Relaxed structures: MgCd2HgS4

A uniaxial stress strained MgCd2HgS4 along [100]. Positive strain is tensile. Indices refer to the conventional cell of the ordered crystal (I-42m). On the tetragonal axes of the simpler crystal in which Mg and Hg aren't told apart, [100] is of the type <110>. The atoms and the rest of the lattice relaxed, so that the only stress is the imposed one.

MgCd2HgS4 (I-42m), relaxed in HSE06 (VASP):
{"group": "I-42m", "cell": {"a": 5.827, "c": 11.72}, "sites": [["Cd", "4d", 0, 0.5, 0.25], ["Hg", "2b", 0, 0, 0.5], ["Mg", "2a", 0, 0, 0], ["S", "8i", 0.2411, 0.2411, 0.8777]]}

MgCd2HgS4 (I-42m), relaxed in PBEsol (VASP):
{"group": "I-42m", "cell": {"a": 5.786, "c": 11.638}, "sites": [["Cd", "4d", 0, 0.5, 0.25], ["Hg", "2b", 0, 0, 0.5], ["Mg", "2a", 0, 0, 0], ["S", "8i", 0.2421, 0.2421, 0.8768]]}

MgCd2HgS4 (I-42m), relaxed in vdW-DF3-opt2 (Quantum ESPRESSO):
{"group": "I-42m", "cell": {"a": 5.82, "c": 11.689}, "sites": [["Cd", "4d", 0, 0.5, 0.25], ["Hg", "2b", 0, 0, 0.5], ["Mg", "2a", 0, 0, 0], ["S", "8i", 0.2406, 0.2406, 0.877]]}

MgCd2HgS4 (I-42m), relaxed in LDA (SIESTA):
{"group": "I-42m", "cell": {"a": 5.73, "c": 11.55}, "sites": [["Cd", "4d", 0, 0.5, 0.25], ["Hg", "2b", 0, 0, 0.5], ["Mg", "2a", 0, 0, 0], ["S", "8i", 0.2426, 0.2426, 0.8762]]}

MgCd2HgS4 (I-42m), -0.8% uniaxial strain along [100], relaxed in HSE06 (VASP):
{"group": "I222", "cell": {"a": 5.781, "b": 5.847, "c": 11.757}, "sites": [["Cd", "4j", 0, 0.5, 0.25], ["Hg", "2c", 0, 0, 0.5], ["Mg", "2a", 0, 0, 0], ["S", "8k", 0.241, 0.2412, 0.8776]]}

MgCd2HgS4 (I-42m), -0.8% uniaxial strain along [100], relaxed in PBEsol (VASP):
{"group": "I222", "cell": {"a": 5.74, "b": 5.806, "c": 11.677}, "sites": [["Cd", "4j", 0, 0.5, 0.2501], ["Hg", "2c", 0, 0, 0.5], ["Mg", "2a", 0, 0, 0], ["S", "8k", 0.2419, 0.2422, 0.8768]]}

MgCd2HgS4 (I-42m), -0.8% uniaxial strain along [100], relaxed in r2SCAN (VASP):
{"group": "I222", "cell": {"a": 5.782, "b": 5.849, "c": 11.737}, "sites": [["Cd", "4j", 0, 0.5, 0.25], ["Hg", "2c", 0, 0, 0.5], ["Mg", "2a", 0, 0, 0], ["S", "8k", 0.2401, 0.2403, 0.8775]]}

MgCd2HgS4 (I-42m), -0.8% uniaxial strain along [100], relaxed in vdW-DF3-opt2 (Quantum ESPRESSO):
{"group": "I222", "cell": {"a": 5.774, "b": 5.84, "c": 11.728}, "sites": [["Cd", "4j", 0, 0.5, 0.25], ["Hg", "2c", 0, 0, 0.5], ["Mg", "2a", 0, 0, 0], ["S", "8k", 0.2404, 0.2407, 0.877]]}

MgCd2HgS4 (I-42m), -0.8% uniaxial strain along [100], relaxed in LDA (SIESTA):
{"group": "I222", "cell": {"a": 5.684, "b": 5.749, "c": 11.59}, "sites": [["Cd", "4j", 0, 0.5, 0.25], ["Hg", "2c", 0, 0, 0.5], ["Mg", "2a", 0, 0, 0], ["S", "8k", 0.2425, 0.2426, 0.8762]]}

MgCd2HgS4 (I-42m), +0.8% uniaxial strain along [100], relaxed in HSE06 (VASP):
{"group": "I222", "cell": {"a": 5.807, "b": 5.874, "c": 11.682}, "sites": [["Cd", "4j", 0, 0.5, 0.25], ["Hg", "2c", 0, 0, 0.5], ["Mg", "2a", 0, 0, 0], ["S", "8k", 0.2411, 0.2413, 0.1223]]}

MgCd2HgS4 (I-42m), +0.8% uniaxial strain along [100], relaxed in PBEsol (VASP):
{"group": "I222", "cell": {"a": 5.766, "b": 5.832, "c": 11.599}, "sites": [["Cd", "4j", 0, 0.5, 0.2501], ["Hg", "2c", 0, 0, 0.5], ["Mg", "2a", 0, 0, 0], ["S", "8k", 0.242, 0.2422, 0.1231]]}

MgCd2HgS4 (I-42m), +0.8% uniaxial strain along [100], relaxed in r2SCAN (VASP):
{"group": "I222", "cell": {"a": 5.809, "b": 5.875, "c": 11.658}, "sites": [["Cd", "4j", 0, 0.5, 0.25], ["Hg", "2c", 0, 0, 0.5], ["Mg", "2a", 0, 0, 0], ["S", "8k", 0.2402, 0.2404, 0.1225]]}

MgCd2HgS4 (I-42m), +0.8% uniaxial strain along [100], relaxed in vdW-DF3-opt2 (Quantum ESPRESSO):
{"group": "I222", "cell": {"a": 5.8, "b": 5.867, "c": 11.65}, "sites": [["Cd", "4j", 0, 0.5, 0.25], ["Hg", "2c", 0, 0, 0.5], ["Mg", "2a", 0, 0, 0], ["S", "8k", 0.2405, 0.2407, 0.123]]}

MgCd2HgS4 (I-42m), +0.8% uniaxial strain along [100], relaxed in LDA (SIESTA):
{"group": "I222", "cell": {"a": 5.71, "b": 5.775, "c": 11.511}, "sites": [["Cd", "4j", 0, 0.5, 0.2499], ["Hg", "2c", 0, 0, 0.5], ["Mg", "2a", 0, 0, 0], ["S", "8k", 0.2426, 0.2427, 0.1238]]}

MgCd2HgS4 (I-42m), +1.6% uniaxial strain along [100], relaxed in HSE06 (VASP):
{"group": "I222", "cell": {"a": 5.788, "b": 5.92, "c": 11.645}, "sites": [["Cd", "4j", 0, 0.5, 0.25], ["Hg", "2c", 0, 0, 0.5], ["Mg", "2a", 0, 0, 0], ["S", "8k", 0.241, 0.2414, 0.1223]]}

MgCd2HgS4 (I-42m), +1.6% uniaxial strain along [100], relaxed in PBEsol (VASP):
{"group": "I222", "cell": {"a": 5.747, "b": 5.879, "c": 11.56}, "sites": [["Cd", "4j", 0, 0.5, 0.2501], ["Hg", "2c", 0, 0, 0.5], ["Mg", "2a", 0, 0, 0], ["S", "8k", 0.2419, 0.2424, 0.1231]]}

MgCd2HgS4 (I-42m), +1.6% uniaxial strain along [100], relaxed in r2SCAN (VASP):
{"group": "I222", "cell": {"a": 5.789, "b": 5.922, "c": 11.62}, "sites": [["Cd", "4j", 0, 0.5, 0.25], ["Hg", "2c", 0, 0, 0.5], ["Mg", "2a", 0, 0, 0], ["S", "8k", 0.2402, 0.2405, 0.1225]]}

MgCd2HgS4 (I-42m), +1.6% uniaxial strain along [100], relaxed in vdW-DF3-opt2 (Quantum ESPRESSO):
{"group": "I222", "cell": {"a": 5.78, "b": 5.913, "c": 11.612}, "sites": [["Cd", "4j", 0, 0.5, 0.25], ["Hg", "2c", 0, 0, 0.5], ["Mg", "2a", 0, 0, 0], ["S", "8k", 0.2404, 0.2409, 0.123]]}

MgCd2HgS4 (I-42m), +1.6% uniaxial strain along [100], relaxed in LDA (SIESTA):
{"group": "I222", "cell": {"a": 5.691, "b": 5.821, "c": 11.471}, "sites": [["Cd", "4j", 0, 0.5, 0.2499], ["Hg", "2c", 0, 0, 0.5], ["Mg", "2a", 0, 0, 0], ["S", "8k", 0.2426, 0.2428, 0.1238]]}

MgCd2HgS4 (I-42m), +1.6% uniaxial strain along [100], other dimensions held, relaxed in HSE06 (VASP):
{"group": "I222", "cell": {"a": 5.827, "b": 5.92, "c": 11.72}, "sites": [["Cd", "4j", 0, 0.5, 0.25], ["Hg", "2c", 0, 0, 0.5], ["Mg", "2a", 0, 0, 0], ["S", "8k", 0.2412, 0.2415, 0.1224]]}

MgCd2HgS4 (I-42m), +1.6% uniaxial strain along [100], other dimensions held, relaxed in PBEsol (VASP):
{"group": "I222", "cell": {"a": 5.786, "b": 5.879, "c": 11.638}, "sites": [["Cd", "4j", 0, 0.5, 0.25], ["Hg", "2c", 0, 0, 0.5], ["Mg", "2a", 0, 0, 0], ["S", "8k", 0.2421, 0.2424, 0.1232]]}

MgCd2HgS4 (I-42m), +1.6% uniaxial strain along [100], other dimensions held, relaxed in r2SCAN (VASP):
{"group": "I222", "cell": {"a": 5.829, "b": 5.922, "c": 11.698}, "sites": [["Cd", "4j", 0, 0.5, 0.25], ["Hg", "2c", 0, 0, 0.5], ["Mg", "2a", 0, 0, 0], ["S", "8k", 0.2403, 0.2405, 0.1226]]}

MgCd2HgS4 (I-42m), +1.6% uniaxial strain along [100], other dimensions held, relaxed in vdW-DF3-opt2 (Quantum ESPRESSO):
{"group": "I222", "cell": {"a": 5.82, "b": 5.913, "c": 11.689}, "sites": [["Cd", "4j", 0, 0.5, 0.25], ["Hg", "2c", 0, 0, 0.5], ["Mg", "2a", 0, 0, 0], ["S", "8k", 0.2406, 0.2409, 0.1231]]}

MgCd2HgS4 (I-42m), +1.6% uniaxial strain along [100], other dimensions held, relaxed in LDA (SIESTA):
{"group": "I222", "cell": {"a": 5.73, "b": 5.821, "c": 11.551}, "sites": [["Cd", "4j", 0, 0.5, 0.2499], ["Hg", "2c", 0, 0, 0.5], ["Mg", "2a", 0, 0, 0], ["S", "8k", 0.2429, 0.243, 0.1239]]}
